Relaxed structures: PdNi5Te6Se2

Hydrostatic pressure was applied to PdNi5Te6Se2. The atoms and the lattice relaxed at each pressure.

PdNi5Te6Se2 (R3m), at 0.5 GPa, relaxed in r2SCAN (VASP):
{"group": "R3m", "cell": {"a": 7.414, "c": 18.571}, "sites": [["Ni", "3a", 0, 0, 0.0147], ["Ni", "3a", 0, 0, 0.3754], ["Ni", "9b", 0.0023, 0.5011, 0.875], ["Pd", "3a", 0, 0, 0.7342], ["Se", "3a", 0, 0, 0.1405], ["Se", "3a", 0, 0, 0.6027], ["Te", "9b", 0.0268, 0.5134, 0.1281], ["Te", "9b", 0.1751, 0.3502, 0.9578]]}

PdNi5Te6Se2 (R3m), at 0.5 GPa, relaxed in PBEsol (VASP):
{"group": "R3m", "cell": {"a": 7.338, "c": 18.398}, "sites": [["Ni", "3a", 0, 0, 0.0155], ["Ni", "3a", 0, 0, 0.3754], ["Ni", "9b", 0.0035, 0.5017, 0.875], ["Pd", "3a", 0, 0, 0.733], ["Se", "3a", 0, 0, 0.1413], ["Se", "3a", 0, 0, 0.6017], ["Te", "9b", 0.0261, 0.513, 0.1282], ["Te", "9b", 0.1751, 0.3502, 0.9578]]}

PdNi5Te6Se2 (R3m), at 1 GPa, relaxed in r2SCAN (VASP):
{"group": "R3m", "cell": {"a": 7.398, "c": 18.543}, "sites": [["Ni", "3a", 0, 0, 0.0148], ["Ni", "3a", 0, 0, 0.3754], ["Ni", "9b", 0.0024, 0.5012, 0.875], ["Pd", "3a", 0, 0, 0.734], ["Se", "3a", 0, 0, 0.1405], ["Se", "3a", 0, 0, 0.6026], ["Te", "9b", 0.0266, 0.5133, 0.1281], ["Te", "9b", 0.175, 0.35, 0.9578]]}

PdNi5Te6Se2 (R3m), at 1 GPa, relaxed in PBEsol (VASP):
{"group": "R3m", "cell": {"a": 7.324, "c": 18.374}, "sites": [["Ni", "3a", 0, 0, 0.0156], ["Ni", "3a", 0, 0, 0.3754], ["Ni", "9b", 0.0036, 0.5018, 0.875], ["Pd", "3a", 0, 0, 0.7328], ["Se", "3a", 0, 0, 0.1413], ["Se", "3a", 0, 0, 0.6017], ["Te", "9b", 0.0258, 0.5129, 0.1282], ["Te", "9b", 0.175, 0.35, 0.9578]]}

PdNi5Te6Se2 (R3m), at 1.5 GPa, relaxed in r2SCAN (VASP):
{"group": "R3m", "cell": {"a": 7.384, "c": 18.516}, "sites": [["Ni", "3a", 0, 0, 0.0149], ["Ni", "3a", 0, 0, 0.3754], ["Ni", "9b", 0.0025, 0.5013, 0.875], ["Pd", "3a", 0, 0, 0.7338], ["Se", "3a", 0, 0, 0.1405], ["Se", "3a", 0, 0, 0.6025], ["Te", "9b", 0.0264, 0.5132, 0.1281], ["Te", "9b", 0.1749, 0.3498, 0.9578]]}

PdNi5Te6Se2 (R3m), at 1.5 GPa, relaxed in PBEsol (VASP):
{"group": "R3m", "cell": {"a": 7.31, "c": 18.351}, "sites": [["Ni", "3a", 0, 0, 0.0158], ["Ni", "3a", 0, 0, 0.3754], ["Ni", "9b", 0.0038, 0.5019, 0.875], ["Pd", "3a", 0, 0, 0.7326], ["Se", "3a", 0, 0, 0.1413], ["Se", "3a", 0, 0, 0.6016], ["Te", "9b", 0.0256, 0.5128, 0.1282], ["Te", "9b", 0.1749, 0.3498, 0.9579]]}

PdNi5Te6Se2 (R3m), at 2 GPa, relaxed in r2SCAN (VASP):
{"group": "R3m", "cell": {"a": 7.369, "c": 18.49}, "sites": [["Ni", "3a", 0, 0, 0.015], ["Ni", "3a", 0, 0, 0.3754], ["Ni", "9b", 0.0027, 0.5013, 0.875], ["Pd", "3a", 0, 0, 0.7337], ["Se", "3a", 0, 0, 0.1405], ["Se", "3a", 0, 0, 0.6025], ["Te", "9b", 0.0261, 0.5131, 0.1281], ["Te", "9b", 0.1748, 0.3497, 0.9579]]}

PdNi5Te6Se2 (R3m), at 2 GPa, relaxed in PBEsol (VASP):
{"group": "R3m", "cell": {"a": 7.296, "c": 18.33}, "sites": [["Ni", "3a", 0, 0, 0.0159], ["Ni", "3a", 0, 0, 0.3755], ["Ni", "9b", 0.0039, 0.5019, 0.875], ["Pd", "3a", 0, 0, 0.7324], ["Se", "3a", 0, 0, 0.1413], ["Se", "3a", 0, 0, 0.6015], ["Te", "9b", 0.0253, 0.5127, 0.1283], ["Te", "9b", 0.1748, 0.3496, 0.9579]]}
